Relaxed structures: Ge5C

The amount of As in Ge5C was varied, by putting it in place of one C atom in cells of 36 and 24 atoms. In each cell the atoms and the lattice relaxed.

As substituting for C in Ge5C (P-62m), 16.7% As, relaxed in PBE (GPAW):
{"group": "R3m", "cell": {"a": 11.582, "c": 18.685}, "sites": [["As", "3a", 0, 0, 0.1223], ["C", "3a", 0, 0, 0.2302], ["C", "3a", 0, 0, 0.4609], ["C", "3a", 0, 0, 0.5448], ["C", "3a", 0, 0, 0.7888], ["C", "3a", 0, 0, 0.8729], ["Ge", "9b", 0.0908, 0.1817, 0.7347], ["Ge", "9b", 0.0911, 0.1823, 0.4072], ["Ge", "9b", 0.0912, 0.1824, 0.598], ["Ge", "9b", 0.0926, 0.1852, 0.9236], ["Ge", "9b", 0.0932, 0.1864, 0.273], ["Ge", "9b", 0.1061, 0.2123, 0.0568], ["Ge", "18c", 0.0006, 0.336, 0.8995], ["Ge", "18c", 0.0043, 0.3337, 0.4338]]}

As substituting for C in Ge5C (P-62m), 25% As, relaxed in PBE (GPAW):
{"group": "P31m", "cell": {"a": 6.728, "c": 12.582}, "sites": [["As", "1a", 0, 0, 0.184], ["C", "1a", 0, 0, 0.3447], ["C", "1a", 0, 0, 0.6882], ["C", "1a", 0, 0, 0.8129], ["Ge", "2b", "1/3", "2/3", 0.1542], ["Ge", "2b", "1/3", "2/3", 0.3531], ["Ge", "2b", "1/3", "2/3", 0.6483], ["Ge", "2b", "1/3", "2/3", 0.844], ["Ge", "3c", 0, 0.6824, 0.0858], ["Ge", "3c", 0, 0.7207, 0.4087], ["Ge", "3c", 0, 0.7215, 0.8862], ["Ge", "3c", 0, 0.7256, 0.6096]]}
